Computed properties of PbB2HfS6 (R-3)

PbB2HfS6 was derived from PbB2HfO6 (R-3) by replacing O by S.

Method
Structure relaxed by HSE06 in our DFT code. Relaxed separately: r2SCAN (our DFT code), the machine-learned potential MACE-MPA-0 and MS-B86bl (VASP).

Computing times, on virtual CPUs of a shared AMD EPYC server
Method | k-points | One run
HSE06 (our DFT code) | 5×5×5 | 38 s on 4 CPUs
r2SCAN (our DFT code) | 5×5×5 | 48 s on 1 CPU
MS-B86bl (VASP) | 5×5×5 | not given
MACE-MPA-0 | n/a | under 1 s on 1 CPU
One run is the wall time to compute the 10-atom cell from scratch, at fixed geometry with those k-points, plus any analysis of its bands, orbitals and charges, which differs between methods.

Spin-orbit coupling is left out of the properties listed below, though the crystal holds Pb. The formation energy's elemental references include the S8 molecule. MS-B86bl is a meta-GGA “made simple”, meant for molecules on metals. MS-B86bl typically makes a semiconductor's gap 0.8 eV too narrow.

Properties
Property | HSE06 | r2SCAN | MACE-MPA-0 | MS-B86bl
Band gap (eV) | 2.18 | 1.63 | n/a | 1.65
Formation energy (eV/atom) | −0.776 | −0.859 | −0.709 | −0.649
Volume per atom (Å³) | 22.10 | 21.96 | 21.96 | 22.47
Bulk modulus (GPa) | n/a | n/a | 56 | n/a
Harmonic-mean electron mass (m_e) | n/a | 0.437 | n/a | 0.451
Harmonic-mean hole mass (m_e) | n/a | 0.63 | n/a | 0.67
Shear modulus (GPa) | n/a | n/a | 23 | n/a

In HSE06 the gap is indirect. LDA in the program VASP disagrees on the band gap, giving 1.02 eV.

Stability
At 0 K, HSE06 finds no imaginary vibration at the zone centre.

Structure
The crystal is trigonal (R-3). Its primitive cell in extended XYZ format, in Å:
10
Lattice="3.0699 5.3172 0 -3.0699 5.3172 0 0 -3.5448 6.7685" pbc="T T T"
B 0 7.09 1.959
B 0 0 4.81
S -0.746 5.44 1.857
S 0.746 1.649 4.911
S 2.015 3.243 1.857
S -2.015 3.846 4.911
S -1.268 1.951 1.857
S 1.268 5.139 4.911
Hf 0 3.545 3.384
Pb 0 0 0

Hf has 6 S at 2.55 Å; B has 3 S at 1.81 Å; Pb has 6 S at 2.98 Å.